Relaxed structures: Ti4MoCu3

In Ti4MoCu3, one Mo atom in 4 was replaced by Mn or Nb. All runs used one cell of 32 atoms, in which the atoms and the lattice relaxed.

Mn substituting for Mo in Ti4MoCu3 (P4/mmm), 1 in 4, spin-polarized, relaxed in r2SCAN (doubtful):
{"group": "I4/mmm", "cell": {"a": 6.218, "c": 24.168}, "sites": [["Cu", "4d", 0, 0.5, 0.25], ["Cu", "4e", 0, 0, 0.1258], ["Cu", "4e", 0, 0, 0.2455], ["Cu", "4e", 0, 0, 0.3782], ["Cu", "8g", 0, 0.5, 0.1246], ["Mn", "2b", 0, 0, 0.5], ["Mo", "2a", 0, 0, 0], ["Mo", "4c", 0, 0.5, 0], ["Ti", "16m", 0.2463, 0.2463, 0.3118], ["Ti", "16m", 0.2471, 0.2471, 0.439]]}

Mn substituting for Mo in Ti4MoCu3 (P4/mmm), 1 in 4, spin-polarized, relaxed in PBEsol:
{"group": "I4/mmm", "cell": {"a": 6.185, "c": 23.786}, "sites": [["Cu", "4d", 0, 0.5, 0.25], ["Cu", "4e", 0, 0, 0.1255], ["Cu", "4e", 0, 0, 0.2479], ["Cu", "4e", 0, 0, 0.3756], ["Cu", "8g", 0, 0.5, 0.1256], ["Mn", "2b", 0, 0, 0.5], ["Mo", "2a", 0, 0, 0], ["Mo", "4c", 0, 0.5, 0], ["Ti", "16m", 0.2459, 0.2459, 0.4391], ["Ti", "16m", 0.2489, 0.2489, 0.3121]]}

Nb substituting for Mo in Ti4MoCu3 (P4/mmm), 1 in 4, spin-polarized, relaxed in r2SCAN:
{"group": "I4/mmm", "cell": {"a": 6.283, "c": 24.08}, "sites": [["Cu", "4d", 0, 0.5, 0.25], ["Cu", "4e", 0, 0, 0.1271], ["Cu", "4e", 0, 0, 0.2492], ["Cu", "4e", 0, 0, 0.3748], ["Cu", "8g", 0, 0.5, 0.1258], ["Mo", "2a", 0, 0, 0], ["Mo", "4c", 0, 0.5, 0], ["Nb", "2b", 0, 0, 0.5], ["Ti", "16m", 0.2457, 0.2457, 0.0632], ["Ti", "16m", 0.2487, 0.2487, 0.3106]]}

Nb substituting for Mo in Ti4MoCu3 (P4/mmm), 1 in 4, spin-polarized, relaxed in PBEsol:
{"group": "I4/mmm", "cell": {"a": 6.243, "c": 23.758}, "sites": [["Cu", "4d", 0, 0.5, 0.25], ["Cu", "4e", 0, 0, 0.1277], ["Cu", "4e", 0, 0, 0.2494], ["Cu", "4e", 0, 0, 0.3738], ["Cu", "8g", 0, 0.5, 0.1267], ["Mo", "2a", 0, 0, 0], ["Mo", "4c", 0, 0.5, 0], ["Nb", "2b", 0, 0, 0.5], ["Ti", "16m", 0.2462, 0.2462, 0.0631], ["Ti", "16m", 0.2491, 0.2491, 0.3111]]}
